Relaxed structures: SnGeSSe

Sheets with different numbers of (001) layers were taken from layered SnGeSSe, stacked as in the bulk. Indices refer to the conventional cell of the ordered crystal (P21/m). Each sheet stands free in vacuum, and its atoms and in-plane lattice relaxed.

A sheet of SnGeSSe (P21/m), 2 layers, relaxed in rev-vdW-DF2 (Quantum ESPRESSO):
16
Lattice="3.9837 0 0 0 4.3018 0 0 0 32.5834" pbc="T T F"
Ge 0.996 2.497 6.541
Se 2.988 4.233 6.53
S 0.996 2.2 8.95
Sn 2.988 0.391 9.242
Sn 0.996 3.804 12.005
S 2.988 2.02 12.363
Se 0.996 4.287 14.716
Ge 2.988 1.708 14.797
Ge 0.996 2.823 17.787
Se 2.988 0.244 17.867
S 0.996 2.512 20.221
Sn 2.988 0.728 20.578
Sn 0.996 4.14 23.341
S 2.988 2.331 23.633
Ge 2.988 2.035 26.043
Se 0.996 0.298 26.054
